Relaxed structures: WReS4

In WReS4 at 6 GPa, every W atom was replaced by Ti, Nb, Mo or Ta. Each began in the structure of WReS4, and the atoms and the lattice relaxed at 6 GPa within its symmetry.

WReS4 (P-6m2), at 6 GPa, relaxed in optB88-vdW (SIESTA):
{"group": "P-6m2", "cell": {"a": 3.159, "c": 11.645}, "sites": [["Re", "1e", "2/3", "1/3", 0], ["S", "2g", 0, 0, 0.1348], ["S", "2i", "2/3", "1/3", 0.3633], ["W", "1b", 0, 0, 0.5]]}

TiReS4 (P-6m2), at 6 GPa, relaxed in r2SCAN+rVV10 (VASP):
{"group": "P-6m2", "cell": {"a": 3.227, "c": 11.245}, "sites": [["Re", "1e", "2/3", "1/3", 0], ["S", "2g", 0, 0, 0.1314], ["S", "2i", "2/3", "1/3", 0.3662], ["Ti", "1b", 0, 0, 0.5]]}

TiReS4 (P-6m2), at 6 GPa, relaxed in rev-vdW-DF2 (VASP):
{"group": "P-6m2", "cell": {"a": 3.207, "c": 11.177}, "sites": [["Re", "1e", "2/3", "1/3", 0], ["S", "2g", 0, 0, 0.1351], ["S", "2i", "2/3", "1/3", 0.3643], ["Ti", "1b", 0, 0, 0.5]]}

TiReS4 (P-6m2), at 6 GPa, relaxed in optB88-vdW (SIESTA):
{"group": "P-6m2", "cell": {"a": 3.247, "c": 11.25}, "sites": [["Re", "1e", "2/3", "1/3", 0], ["S", "2g", 0, 0, 0.1343], ["S", "2i", "2/3", "1/3", 0.3647], ["Ti", "1b", 0, 0, 0.5]]}

NbReS4 (P-6m2), at 6 GPa, relaxed in r2SCAN+rVV10 (VASP):
{"group": "P-6m2", "cell": {"a": 3.224, "c": 11.336}, "sites": [["Nb", "1b", 0, 0, 0.5], ["Re", "1e", "2/3", "1/3", 0], ["S", "2g", 0, 0, 0.1309], ["S", "2i", "2/3", "1/3", 0.3609]]}

NbReS4 (P-6m2), at 6 GPa, relaxed in rev-vdW-DF2 (VASP):
{"group": "P-6m2", "cell": {"a": 3.203, "c": 11.287}, "sites": [["Nb", "1b", 0, 0, 0.5], ["Re", "1e", "2/3", "1/3", 0], ["S", "2g", 0, 0, 0.1344], ["S", "2i", "2/3", "1/3", 0.3586]]}

NbReS4 (P-6m2), at 6 GPa, relaxed in optB88-vdW (SIESTA):
{"group": "P-6m2", "cell": {"a": 3.245, "c": 11.387}, "sites": [["Nb", "1b", 0, 0, 0.5], ["Re", "1e", "2/3", "1/3", 0], ["S", "2g", 0, 0, 0.133], ["S", "2i", "2/3", "1/3", 0.3595]]}

MoReS4 (P-6m2), at 6 GPa, relaxed in optB88-vdW (SIESTA):
{"group": "P-6m2", "cell": {"a": 3.154, "c": 11.62}, "sites": [["Mo", "1b", 0, 0, 0.5], ["Re", "1e", "2/3", "1/3", 0], ["S", "2g", 0, 0, 0.1355], ["S", "2i", "2/3", "1/3", 0.3635]]}

TaReS4 (P-6m2), at 6 GPa, relaxed in r2SCAN+rVV10 (VASP):
{"group": "P-6m2", "cell": {"a": 3.228, "c": 11.359}, "sites": [["Re", "1e", "2/3", "1/3", 0], ["S", "2g", 0, 0, 0.1302], ["S", "2i", "2/3", "1/3", 0.3616], ["Ta", "1b", 0, 0, 0.5]]}

TaReS4 (P-6m2), at 6 GPa, relaxed in rev-vdW-DF2 (VASP):
{"group": "P-6m2", "cell": {"a": 3.209, "c": 11.307}, "sites": [["Re", "1e", "2/3", "1/3", 0], ["S", "2g", 0, 0, 0.1336], ["S", "2i", "2/3", "1/3", 0.3591], ["Ta", "1b", 0, 0, 0.5]]}

TaReS4 (P-6m2), at 6 GPa, relaxed in optB88-vdW (SIESTA):
{"group": "P-6m2", "cell": {"a": 3.246, "c": 11.388}, "sites": [["Re", "1e", "2/3", "1/3", 0], ["S", "2g", 0, 0, 0.1327], ["S", "2i", "2/3", "1/3", 0.3603], ["Ta", "1b", 0, 0, 0.5]]}
